Relaxed structures: KNbO3

A uniaxial stress strained KNbO3 along [11-20]. Positive strain is tensile. Indices refer to the conventional cell of the ordered crystal (R3m). On the cubic axes of the simpler crystal in which K and Nb aren't told apart, [11-20] is of the type <110>. The atoms and the rest of the lattice relaxed, so that the only stress is the imposed one.

KNbO3 (R3m), -0.5% uniaxial strain along [11-20], relaxed in PBE (VASP):
{"group": "Cm", "cell": {"a": 5.733, "b": 5.706, "c": 4.094, "beta": 90.3}, "sites": [["K", "2a", 0.4861, 0.5, 0.0107], ["Nb", "2a", 0.4982, 0, 0.4954], ["O", "2a", 0.4725, 0, 0.0382], ["O", "4b", 0.2183, 0.2516, 0.5311]]}

KNbO3 (R3m), +0.5% uniaxial strain along [11-20], relaxed in PBE (VASP):
{"group": "Cm", "cell": {"a": 5.783, "b": 5.764, "c": 4.026, "beta": 90.22}, "sites": [["K", "2a", 0.4885, 0.5, 0.0155], ["Nb", "2a", 0.0031, 0.5, 0.5052], ["O", "2a", 0.4678, 0, 0.0311], ["O", "4b", 0.2171, 0.2542, 0.5274]]}

KNbO3 (R3m), +1% uniaxial strain along [11-20], relaxed in PBE (VASP) (doubtful):
{"group": "Cm", "cell": {"a": 5.807, "b": 5.792, "c": 3.998, "beta": 90.15}, "sites": [["K", "2a", 0.4896, 0.5, 0.0176], ["Nb", "2a", 0.0051, 0.5, 0.5107], ["O", "2a", 0.4654, 0, 0.0277], ["O", "4b", 0.2166, 0.2555, 0.5253]]}

KNbO3 (R3m), +1% uniaxial strain along [11-20], other dimensions held, relaxed in PBE (VASP):
{"group": "Cm", "cell": {"a": 5.754, "b": 5.792, "c": 4.062, "beta": 90.27}, "sites": [["K", "2a", 0.4879, 0.5, 0.0131], ["Nb", "2a", 0.0022, 0.5, 0.5001], ["O", "2a", 0.4694, 0, 0.0351], ["O", "4b", 0.217, 0.2543, 0.5291]]}
